Relaxed structures: Ti2SbS

In Ti2SbS, every Ti atom was replaced by V, Zr or Hf. Each began in the structure of Ti2SbS, and the atoms and the lattice relaxed within its symmetry.

Ti2SbS (R3m), relaxed in optB86b-vdW (VASP):
{"group": "R3m", "cell": {"a": 3.552, "c": 19.391}, "sites": [["S", "3a", 0, 0, 0.3975], ["Sb", "3a", 0, 0, 0.5662], ["Ti", "3a", 0, 0, 0.7969], ["Ti", "3a", 0, 0, 0.9997]]}

Ti2SbS (R3m), relaxed in OFR2 (VASP):
{"group": "R3m", "cell": {"a": 3.549, "c": 19.257}, "sites": [["S", "3a", 0, 0, 0.6026], ["Sb", "3a", 0, 0, 0.4337], ["Ti", "3a", 0, 0, 0.0007], ["Ti", "3a", 0, 0, 0.2027]]}

Ti2SbS (R3m), relaxed in r2SCAN+rVV10 (VASP):
{"group": "R3m", "cell": {"a": 3.558, "c": 19.335}, "sites": [["S", "3a", 0, 0, 0.3974], ["Sb", "3a", 0, 0, 0.5663], ["Ti", "3a", 0, 0, 0.7972], ["Ti", "3a", 0, 0, 0.9994]]}

Ti2SbS (R3m), relaxed in HSE12s+SOC (our DFT code):
{"group": "R3m", "cell": {"a": 3.539, "c": 19.099}, "sites": [["S", "3a", 0, 0, 0.6024], ["Sb", "3a", 0, 0, 0.4336], ["Ti", "3a", 0, 0, 0.0001], ["Ti", "3a", 0, 0, 0.2036]]}

V2SbS (R3m), relaxed in PBEsol (our DFT code):
{"group": "R3m", "cell": {"a": 3.396, "c": 19.012}, "sites": [["S", "3a", 0, 0, 0.6021], ["Sb", "3a", 0, 0, 0.4337], ["V", "3a", 0, 0, 0.2093], ["V", "3a", 0, 0, 0.9946]]}

V2SbS (R3m), relaxed in optB86b-vdW (VASP):
{"group": "R3m", "cell": {"a": 3.434, "c": 19.127}, "sites": [["S", "3a", 0, 0, 0.3978], ["Sb", "3a", 0, 0, 0.5663], ["V", "3a", 0, 0, 0.0051], ["V", "3a", 0, 0, 0.7911]]}

V2SbS (R3m), relaxed in OFR2 (VASP):
{"group": "R3m", "cell": {"a": 3.423, "c": 18.995}, "sites": [["S", "3a", 0, 0, 0.3978], ["Sb", "3a", 0, 0, 0.5663], ["V", "3a", 0, 0, 0.0047], ["V", "3a", 0, 0, 0.7915]]}

V2SbS (R3m), relaxed in r2SCAN+rVV10 (VASP):
{"group": "R3m", "cell": {"a": 3.423, "c": 19.094}, "sites": [["S", "3a", 0, 0, 0.3978], ["Sb", "3a", 0, 0, 0.5663], ["V", "3a", 0, 0, 0.005], ["V", "3a", 0, 0, 0.7912]]}

V2SbS (R3m), relaxed in HSE06 (our DFT code):
{"group": "R3m", "cell": {"a": 3.397, "c": 18.973}, "sites": [["S", "3a", 0, 0, 0.6016], ["Sb", "3a", 0, 0, 0.433], ["V", "3a", 0, 0, 0.2107], ["V", "3a", 0, 0, 0.9943]]}

V2SbS (R3m), relaxed in HSE12s+SOC (our DFT code):
{"group": "R3m", "cell": {"a": 3.39, "c": 18.876}, "sites": [["S", "3a", 0, 0, 0.3983], ["Sb", "3a", 0, 0, 0.567], ["V", "3a", 0, 0, 0.0059], ["V", "3a", 0, 0, 0.7891]]}

Zr2SbS (R3m), relaxed in PBEsol (our DFT code):
{"group": "R3m", "cell": {"a": 3.729, "c": 20.133}, "sites": [["S", "3a", 0, 0, 0.3979], ["Sb", "3a", 0, 0, 0.5659], ["Zr", "3a", 0, 0, 0.7985], ["Zr", "3a", 0, 0, 0.998]]}

Zr2SbS (R3m), relaxed in optB86b-vdW (VASP):
{"group": "R3m", "cell": {"a": 3.76, "c": 20.272}, "sites": [["S", "3a", 0, 0, 0.3978], ["Sb", "3a", 0, 0, 0.566], ["Zr", "3a", 0, 0, 0.7989], ["Zr", "3a", 0, 0, 0.9977]]}

Zr2SbS (R3m), relaxed in OFR2 (VASP):
{"group": "R3m", "cell": {"a": 3.759, "c": 20.121}, "sites": [["S", "3a", 0, 0, 0.3977], ["Sb", "3a", 0, 0, 0.5661], ["Zr", "3a", 0, 0, 0.7992], ["Zr", "3a", 0, 0, 0.9973]]}

Zr2SbS (R3m), relaxed in r2SCAN+rVV10 (VASP):
{"group": "R3m", "cell": {"a": 3.773, "c": 20.208}, "sites": [["S", "3a", 0, 0, 0.3976], ["Sb", "3a", 0, 0, 0.5661], ["Zr", "3a", 0, 0, 0.7992], ["Zr", "3a", 0, 0, 0.9975]]}

Zr2SbS (R3m), relaxed in HSE06 (our DFT code):
{"group": "R3m", "cell": {"a": 3.769, "c": 20.03}, "sites": [["S", "3a", 0, 0, 0.3978], ["Sb", "3a", 0, 0, 0.5661], ["Zr", "3a", 0, 0, 0.7984], ["Zr", "3a", 0, 0, 0.9981]]}

Zr2SbS (R3m), relaxed in HSE12s+SOC (our DFT code):
{"group": "R3m", "cell": {"a": 3.766, "c": 20.037}, "sites": [["S", "3a", 0, 0, 0.3977], ["Sb", "3a", 0, 0, 0.5661], ["Zr", "3a", 0, 0, 0.7984], ["Zr", "3a", 0, 0, 0.998]]}

Hf2SbS (R3m), relaxed in PBEsol (our DFT code):
{"group": "R3m", "cell": {"a": 3.693, "c": 19.915}, "sites": [["Hf", "3a", 0, 0, 0.0022], ["Hf", "3a", 0, 0, 0.2013], ["S", "3a", 0, 0, 0.6023], ["Sb", "3a", 0, 0, 0.4339]]}

Hf2SbS (R3m), relaxed in optB86b-vdW (VASP):
{"group": "R3m", "cell": {"a": 3.72, "c": 20.047}, "sites": [["Hf", "3a", 0, 0, 0.799], ["Hf", "3a", 0, 0, 0.9976], ["S", "3a", 0, 0, 0.3976], ["Sb", "3a", 0, 0, 0.5662]]}

Hf2SbS (R3m), relaxed in OFR2 (VASP):
{"group": "R3m", "cell": {"a": 3.712, "c": 19.866}, "sites": [["Hf", "3a", 0, 0, 0.7992], ["Hf", "3a", 0, 0, 0.9974], ["S", "3a", 0, 0, 0.3974], ["Sb", "3a", 0, 0, 0.5663]]}

Hf2SbS (R3m), relaxed in r2SCAN+rVV10 (VASP):
{"group": "R3m", "cell": {"a": 3.721, "c": 19.939}, "sites": [["Hf", "3a", 0, 0, 0.7991], ["Hf", "3a", 0, 0, 0.9976], ["S", "3a", 0, 0, 0.3973], ["Sb", "3a", 0, 0, 0.5663]]}

Hf2SbS (R3m), relaxed in HSE06 (our DFT code):
{"group": "R3m", "cell": {"a": 3.742, "c": 19.854}, "sites": [["Hf", "3a", 0, 0, 0.0021], ["Hf", "3a", 0, 0, 0.2014], ["S", "3a", 0, 0, 0.6025], ["Sb", "3a", 0, 0, 0.4337]]}

Hf2SbS (R3m), relaxed in HSE12s+SOC (our DFT code):
{"group": "R3m", "cell": {"a": 3.738, "c": 19.873}, "sites": [["Hf", "3a", 0, 0, 0.0021], ["Hf", "3a", 0, 0, 0.2013], ["S", "3a", 0, 0, 0.6025], ["Sb", "3a", 0, 0, 0.4338]]}

Zr2SbS (R3m), held on the lattice of Ti2SbS, relaxed in r2SCAN (our DFT code):
{"group": "R3m", "cell": {"a": 3.567, "c": 19.352}, "sites": [["S", "3a", 0, 0, 0.3979], ["Sb", "3a", 0, 0, 0.5658], ["Zr", "3a", 0, 0, 0.7997], ["Zr", "3a", 0, 0, 0.9969]]}

Zr2SbS (R3m), held on the lattice of Ti2SbS, relaxed in PBEsol (our DFT code):
{"group": "R3m", "cell": {"a": 3.518, "c": 19.25}, "sites": [["S", "3a", 0, 0, 0.6019], ["Sb", "3a", 0, 0, 0.4344], ["Zr", "3a", 0, 0, 0.0028], ["Zr", "3a", 0, 0, 0.2006]]}

Zr2SbS (R3m), held on the lattice of Ti2SbS, relaxed in optB86b-vdW (VASP):
{"group": "R3m", "cell": {"a": 3.552, "c": 19.391}, "sites": [["S", "3a", 0, 0, 0.602], ["Sb", "3a", 0, 0, 0.4343], ["Zr", "3a", 0, 0, 0.003], ["Zr", "3a", 0, 0, 0.2004]]}

Zr2SbS (R3m), held on the lattice of Ti2SbS, relaxed in OFR2 (VASP):
{"group": "R3m", "cell": {"a": 3.549, "c": 19.257}, "sites": [["S", "3a", 0, 0, 0.3979], ["Sb", "3a", 0, 0, 0.5658], ["Zr", "3a", 0, 0, 0.7999], ["Zr", "3a", 0, 0, 0.9967]]}

Zr2SbS (R3m), held on the lattice of Ti2SbS, relaxed in r2SCAN+rVV10 (VASP):
{"group": "R3m", "cell": {"a": 3.558, "c": 19.335}, "sites": [["S", "3a", 0, 0, 0.3979], ["Sb", "3a", 0, 0, 0.5658], ["Zr", "3a", 0, 0, 0.7997], ["Zr", "3a", 0, 0, 0.9969]]}

Zr2SbS (R3m), held on the lattice of Ti2SbS, relaxed in HSE06 (our DFT code):
{"group": "R3m", "cell": {"a": 3.544, "c": 19.14}, "sites": [["S", "3a", 0, 0, 0.398], ["Sb", "3a", 0, 0, 0.5658], ["Zr", "3a", 0, 0, 0.7994], ["Zr", "3a", 0, 0, 0.9971]]}

Zr2SbS (R3m), held on the lattice of Ti2SbS, relaxed in HSE12s+SOC (our DFT code):
{"group": "R3m", "cell": {"a": 3.539, "c": 19.1}, "sites": [["S", "3a", 0, 0, 0.398], ["Sb", "3a", 0, 0, 0.5658], ["Zr", "3a", 0, 0, 0.7994], ["Zr", "3a", 0, 0, 0.9971]]}
